Relaxed structures: RuGa

One point defect at a time was put into strained RuGa: Ga vacancy; Ru-on-Ga antisite; Ru vacancy. The perfect cell has 32 atoms. Its lattice was held, and the atoms relaxed.

RuGa (P4/mmm), under -1.5% of biaxial strain in the (001) plane, relaxed in PBEsol (VASP):
{"group": "P4/mmm", "cell": {"a": 2.946, "c": 3.041}, "sites": [["Ga", "1a", 0, 0, 0], ["Ru", "1d", 0.5, 0.5, 0.5]]}

A neutral Ga vacancy in RuGa (P4/mmm), under -1.5% of biaxial strain in the (001) plane, 32-atom cell, relaxed in PBEsol (VASP):
{"group": "I4/mmm", "cell": {"a": 8.332, "c": 12.162}, "sites": [["Ga", "2b", 0, 0, 0.5], ["Ga", "4c", 0, 0.5, 0], ["Ga", "4d", 0, 0.5, 0.25], ["Ga", "4e", 0, 0, 0.2478], ["Ga", "8f", 0.25, 0.25, 0.25], ["Ga", "8h", 0.2453, 0.2453, 0], ["Ru", "16n", 0, 0.2486, 0.1252], ["Ru", "16n", 0, 0.2496, 0.3759]]}

A neutral Ru-on-Ga antisite in RuGa (P4/mmm), under -1.5% of biaxial strain in the (001) plane, 32-atom cell, relaxed in PBEsol (VASP):
{"group": "I4/mmm", "cell": {"a": 8.332, "c": 12.162}, "sites": [["Ga", "2b", 0, 0, 0.5], ["Ga", "4c", 0, 0.5, 0], ["Ga", "4d", 0, 0.5, 0.25], ["Ga", "4e", 0, 0, 0.2494], ["Ga", "8f", 0.25, 0.25, 0.25], ["Ga", "8h", 0.2478, 0.2478, 0], ["Ru", "2a", 0, 0, 0], ["Ru", "16n", 0, 0.2507, 0.1262], ["Ru", "16n", 0, 0.2515, 0.3751]]}

A neutral Ru vacancy in RuGa (P4/mmm), under -1.5% of biaxial strain in the (001) plane, 32-atom cell, relaxed in PBEsol (VASP):
{"group": "I4/mmm", "cell": {"a": 8.332, "c": 12.162}, "sites": [["Ga", "16n", 0, 0.2467, 0.376], ["Ga", "16n", 0, 0.2512, 0.125], ["Ru", "2a", 0, 0, 0], ["Ru", "4c", 0, 0.5, 0], ["Ru", "4d", 0, 0.5, 0.25], ["Ru", "4e", 0, 0, 0.2488], ["Ru", "8f", 0.25, 0.25, 0.25], ["Ru", "8h", 0.2485, 0.2485, 0.5]]}
